Relaxed structures: GaS

In GaS, every Ga atom was replaced by Al or In. Each began in the structure of GaS, and the atoms and the lattice relaxed within its symmetry.

GaS (P63mc), relaxed in r2SCAN+D3(BJ)-ATM:
{"group": "P6_3mc", "cell": {"a": 3.582, "c": 31.252}, "sites": [["Ga", "2a", 0, 0, 0.0401], ["Ga", "2a", 0, 0, 0.4621], ["Ga", "2b", "1/3", "2/3", 0.2118], ["Ga", "2b", "1/3", "2/3", 0.2898], ["S", "2a", 0, 0, 0.1777], ["S", "2a", 0, 0, 0.324], ["S", "2b", "1/3", "2/3", 0.4279], ["S", "2b", "1/3", "2/3", 0.5742]]}

AlS (P63mc), relaxed in PBE+D3(BJ):
{"group": "P6_3mc", "cell": {"a": 3.544, "c": 31.502}, "sites": [["Al", "2a", 0, 0, 0.0419], ["Al", "2a", 0, 0, 0.4602], ["Al", "2b", "1/3", "2/3", 0.2099], ["Al", "2b", "1/3", "2/3", 0.2917], ["S", "2a", 0, 0, 0.1759], ["S", "2a", 0, 0, 0.3257], ["S", "2b", "1/3", "2/3", 0.4261], ["S", "2b", "1/3", "2/3", 0.576]]}

AlS (P63mc), relaxed in r2SCAN+D3(BJ)-ATM:
{"group": "P6_3mc", "cell": {"a": 3.561, "c": 31.87}, "sites": [["Al", "2a", 0, 0, 0.0416], ["Al", "2a", 0, 0, 0.4605], ["Al", "2b", "1/3", "2/3", 0.2103], ["Al", "2b", "1/3", "2/3", 0.2914], ["S", "2a", 0, 0, 0.1775], ["S", "2a", 0, 0, 0.3242], ["S", "2b", "1/3", "2/3", 0.4277], ["S", "2b", "1/3", "2/3", 0.5744]]}

InS (P63mc), relaxed in PBE+D3(BJ):
{"group": "P6_3mc", "cell": {"a": 3.882, "c": 32.251}, "sites": [["In", "2a", 0, 0, 0.0447], ["In", "2a", 0, 0, 0.458], ["In", "2b", "1/3", "2/3", 0.2072], ["In", "2b", "1/3", "2/3", 0.2939], ["S", "2a", 0, 0, 0.1705], ["S", "2a", 0, 0, 0.3305], ["S", "2b", "1/3", "2/3", 0.4214], ["S", "2b", "1/3", "2/3", 0.5813]]}

InS (P63mc), relaxed in r2SCAN+D3(BJ)-ATM:
{"group": "P6_3mc", "cell": {"a": 3.876, "c": 32.729}, "sites": [["In", "2a", 0, 0, 0.0438], ["In", "2a", 0, 0, 0.4585], ["In", "2b", "1/3", "2/3", 0.2081], ["In", "2b", "1/3", "2/3", 0.2934], ["S", "2a", 0, 0, 0.1725], ["S", "2a", 0, 0, 0.3289], ["S", "2b", "1/3", "2/3", 0.4229], ["S", "2b", "1/3", "2/3", 0.5793]]}

AlS (P63mc), held on the lattice of GaS, relaxed in PBE+D3(BJ):
{"group": "P6_3mc", "cell": {"a": 3.591, "c": 30.821}, "sites": [["Al", "2a", 0, 0, 0.0428], ["Al", "2a", 0, 0, 0.4595], ["Al", "2b", "1/3", "2/3", 0.2091], ["Al", "2b", "1/3", "2/3", 0.2924], ["S", "2a", 0, 0, 0.1752], ["S", "2a", 0, 0, 0.3263], ["S", "2b", "1/3", "2/3", 0.4256], ["S", "2b", "1/3", "2/3", 0.5767]]}

AlS (P63mc), held on the lattice of GaS, relaxed in r2SCAN+D3(BJ)-ATM:
{"group": "P6_3mc", "cell": {"a": 3.582, "c": 31.253}, "sites": [["Al", "2a", 0, 0, 0.0423], ["Al", "2a", 0, 0, 0.4598], ["Al", "2b", "1/3", "2/3", 0.2096], ["Al", "2b", "1/3", "2/3", 0.2921], ["S", "2a", 0, 0, 0.1766], ["S", "2a", 0, 0, 0.325], ["S", "2b", "1/3", "2/3", 0.4269], ["S", "2b", "1/3", "2/3", 0.5753]]}
